Relaxed structures: CaCdGeP2

A uniaxial stress strained CaCdGeP2 along [11-20]. Positive strain is tensile. Indices refer to the conventional cell of the ordered crystal (P63mc). The atoms and the rest of the lattice relaxed, so that the only stress is the imposed one.

CaCdGeP2 (P63mc), -2% uniaxial strain along [11-20], relaxed in PBEsol:
{"group": "Cmc2_1", "cell": {"a": 3.878, "b": 6.901, "c": 16.795}, "sites": [["Ca", "4a", 0, 0.0026, 0.99], ["Cd", "4a", 0, 0.3381, 0.3313], ["Ge", "4a", 0, 0.3374, 0.174], ["P", "4a", 0, 0.3306, 0.6099], ["P", "4a", 0, 0.3329, 0.8948]]}

CaCdGeP2 (P63mc), -1% uniaxial strain along [11-20], relaxed in PBEsol:
{"group": "Cmc2_1", "cell": {"a": 3.917, "b": 6.881, "c": 16.741}, "sites": [["Ca", "4a", 0, 0.0015, 0.9896], ["Cd", "4a", 0, 0.3355, 0.3319], ["Ge", "4a", 0, 0.3359, 0.174], ["P", "4a", 0, 0.3318, 0.6098], ["P", "4a", 0, 0.3333, 0.8948]]}

CaCdGeP2 (P63mc), +1% uniaxial strain along [11-20], relaxed in PBEsol:
{"group": "Cmc2_1", "cell": {"a": 3.997, "b": 6.817, "c": 16.666}, "sites": [["Ca", "4a", 0, 0.0015, 0.9896], ["Cd", "4a", 0, 0.3311, 0.8326], ["Ge", "4a", 0, 0.3301, 0.6738], ["P", "4a", 0, 0.3333, 0.3945], ["P", "4a", 0, 0.3349, 0.1096]]}

CaCdGeP2 (P63mc), +2% uniaxial strain along [11-20], relaxed in PBEsol:
{"group": "Cmc2_1", "cell": {"a": 4.036, "b": 6.77, "c": 16.625}, "sites": [["Ca", "4a", 0, 0.0033, 0.9902], ["Cd", "4a", 0, 0.3286, 0.8325], ["Ge", "4a", 0, 0.3259, 0.6732], ["P", "4a", 0, 0.3333, 0.3944], ["P", "4a", 0, 0.3368, 0.1098]]}

CaCdGeP2 (P63mc), +2% uniaxial strain along [11-20], other dimensions held, relaxed in PBEsol:
{"group": "Cmc2_1", "cell": {"a": 4.036, "b": 6.854, "c": 16.706}, "sites": [["Ca", "4a", 0, 0.0017, 0.9894], ["Cd", "4a", 0, 0.3305, 0.8333], ["Ge", "4a", 0, 0.3304, 0.6736], ["P", "4a", 0, 0.3334, 0.3941], ["P", "4a", 0, 0.3349, 0.1096]]}
